Crystal record: Ti3MnO8 (Cm)

This crystal was derived from V3MnO8 (Cm) by replacing V by Cr, then replacing Cr by Ti.

Method
The DFT code relaxed the cell in r2SCAN, with the DFT code's soft PAW datasets, plane waves to 500 eV, Gaussian smearing of 0.1 eV. A copy was also relaxed with the hybrid HSE06 and PBEsol.

Computing times, on virtual CPUs of a shared AMD EPYC server
Method | k-points | One run
r2SCAN | 10×10×6 | 3.3 min on 4 CPUs
PBEsol | 10×10×6 | 3.2 min on 2 CPUs
r2SCAN+rVV10 | 10×10×6 | 2.6 min on 2 CPUs
HSE06 | 10×10×6 | 2.3 min on 16 CPUs
r2SCAN0 | 4×4×3 | 3.1 min on 2 CPUs
PBEsol+DMFT (w2dynamics) | 10×10×6 | not given
One run is the wall time to compute the 12-atom cell from scratch, at fixed geometry with those k-points, plus any analysis of its bands, orbitals and charges, which differs between methods. Semilocal runs correct the energies, forces and stresses of r2SCAN0 for a coarse k-mesh, and a single run's time leaves them out. DMFT's k-points and times are for primitive cells, which can have fewer atoms, and one run covers its bands and all the iterations of its loop.

The formation energy's elemental references include antiferromagnetic fcc Mn. Bulk Ti3MnO8 was computed with parallel spins. At its relaxed geometry under PBEsol, the lower of two antiparallel starts ends within 15 meV per magnetic atom, so the true order is left open.

Structure
The crystal is monoclinic (Cm). Its primitive cell in extended XYZ format, in Å:
12
Lattice="6.0479 -1.8651 -0.0379 6.0479 1.8651 -0.0379 -1.8939 0 6.1675" pbc="T T T"
O 0.318 0 1.786
O 0.036 0 5.796
O 1.953 0 4.163
O 3.541 0 1.923
O 3.945 0 5.902
O 5.767 0 3.65
O 10.298 0 0.024
O 10.181 0 4.069
Ti 0.205 0 3.575
Ti 3.699 0 0.093
Ti 3.789 0 3.663
Mn 0.108 0 0.023

Properties
Property | r2SCAN | HSE06 | PBEsol
Band gap (eV) | 1.44 | 2.56 | 0.90
Formation energy (eV/atom) | −2.964 | −2.787 | −2.754
Spin moment per atom (μB) | 0.25 | 0.25 | 0.25
Volume per atom (Å³) | 11.57 | 11.46 | 11.48

In r2SCAN the valence edge is mainly O p and Mn d; the conduction edge is mainly Mn d. r2SCAN0 typically makes a semiconductor's gap 0.7 eV too wide. The hybrid r2SCAN0 in a DFT program disagrees on the band gap, giving 3.71 eV. Dynamical mean-field theory (PBEsol+DMFT in w2dynamics; U = 6.8 eV and J = 0.76 eV on Mn d; a static U of 8 eV on O p) describes the paramagnet at 600 K. Such results depend on U and J, and a gap is typically 0.6 eV off. The paramagnet is an insulator, whose states are 69% Mn d just below the gap and 63% just above. It has a gap of about 1.7 eV and unscreened d moments of up to 2.9 μB.

Stability
At 0 K, PBEsol finds no imaginary vibration at the zone centre.